Computed properties of MgTaO2 (C2/m)

MgTaO2 was modelled from CaVO2 (R-3m) by replacing V by Ta, then replacing Ca by Mg.

Structure relaxed by r2SCAN in the program VASP. Also run on that structure: the hybrid HSE06 (VASP) and RPA@r2SCAN (VASP).

Computing times, on virtual CPUs of a shared Intel Xeon server
Method | k-points | One run
r2SCAN (VASP) | 13×13×6 | not given
r2SCAN (GPAW) | 13×13×6 | 4.2 min on 4 CPUs
r2SCAN+rVV10 (VASP) | 13×13×6 | not given
OFR2 (VASP) | 13×13×6 | not given
HSE06 (VASP) | 10×10×6 | not given
RPA@r2SCAN (VASP) | n/a | not given
One run is the wall time to compute the 4-atom cell from scratch, at fixed geometry with those k-points, plus any analysis of its bands, orbitals and charges, which differs between methods. HSE06 (VASP) takes its exact exchange from every second k-point along each axis. The RPA's time for a cell covers about twenty starts of its program, on the primitive cell and several k-meshes, which count as one run.

To within 0.02 Å, the relaxed crystal has the higher symmetry R-3m. In a test of crystals so near a higher symmetry, about one in twenty had stopped over 1 meV per atom short of its minimum. The RPA's numerical error is about 5 meV per atom in a crystal with a clear gap and 15 in one without, or at times three times that, so it doesn't resolve smaller differences. The Fermi velocity is from interpolated bands, which at times puts it 10 to 20% too low. HSE06 tends to make a metal's bands too wide and its moments too large, so a GGA is often nearer to measurement. The density of states is a broadened average over interpolated bands, and can be 20% or more from the value at the Fermi level itself.

The crystal is monoclinic (C2/m). Its primitive cell in JSON:
{"lattice_angstrom": [[1.4356, -2.4845, -0.0017], [2.8694, -0.0011, -0.0017], [-1.4308, 0.8261, 5.5983]], "species": ["O", "O", "Mg", "Ta"], "fractional": [[0.2626, 0.2626, 0.7878], [0.7374, 0.7374, 0.2122], [0.0, 0.0, 0.0], [0.5, 0.5, 0.5]]}

Method | Formation energy (eV/atom) | Volume per atom (Å³) | Density of states at E_F (states/eV per atom) | Mean Fermi velocity (10⁵ m/s)
r2SCAN | −2.298 | 9.97 | 0.20 | 7.1
HSE06 | n/a | n/a | 0.16 | 9.2
RPA@r2SCAN | −2.273 | n/a | n/a | n/a

It has no band gap in r2SCAN, and the states at the Fermi level are mainly Ta d. It has none in HSE06 either. The machine-learned potential MACE-MPA-0 has no result, as it relaxes the parent to another structure.